Relaxed structures: Co3Pt

In Co3Pt, a fraction x of the Co atoms was replaced by Mn. Every composition used one cell of 8 atoms with 6 of these sites, and the atoms and the lattice relaxed.

Co3Pt (Pm-3m), spin-polarized, relaxed in optB86b-vdW (VASP):
{"group": "Pm-3m", "cell": {"a": 3.628}, "sites": [["Co", "3c", 0, 0.5, 0.5], ["Pt", "1a", 0, 0, 0]]}

MnCo5Pt2 (I4/mmm), spin-polarized, relaxed in optB86b-vdW (VASP):
{"group": "I4/mmm", "cell": {"a": 5.144, "c": 7.335}, "sites": [["Co", "2a", 0, 0, 0], ["Co", "8f", 0.25, 0.25, 0.25], ["Mn", "2b", 0, 0, 0.5], ["Pt", "4c", 0, 0.5, 0]]}

Mn2CoPt (P4/mmm), spin-polarized, relaxed in PBEsol (our DFT code):
{"group": "P4/mmm", "cell": {"a": 3.575, "c": 3.641}, "sites": [["Co", "1c", 0.5, 0.5, 0], ["Mn", "2e", 0, 0.5, 0.5], ["Pt", "1a", 0, 0, 0]]}

Mn2CoPt (P4/mmm), spin-polarized, relaxed in optB86b-vdW (VASP):
{"group": "P4/mmm", "cell": {"a": 3.6, "c": 3.663}, "sites": [["Co", "1c", 0.5, 0.5, 0], ["Mn", "2e", 0, 0.5, 0.5], ["Pt", "1a", 0, 0, 0]]}

Mn3Pt (Pm-3m), spin-polarized, relaxed in optB86b-vdW (VASP):
{"group": "Pm-3m", "cell": {"a": 3.614}, "sites": [["Mn", "3c", 0, 0.5, 0.5], ["Pt", "1a", 0, 0, 0]]}

Mn3Pt (Pm-3m), spin-polarized, relaxed in HISS (our DFT code) (doubtful):
{"group": "Pm-3m", "cell": {"a": 4.04}, "sites": [["Mn", "3c", 0, 0.5, 0.5], ["Pt", "1a", 0, 0, 0]]}
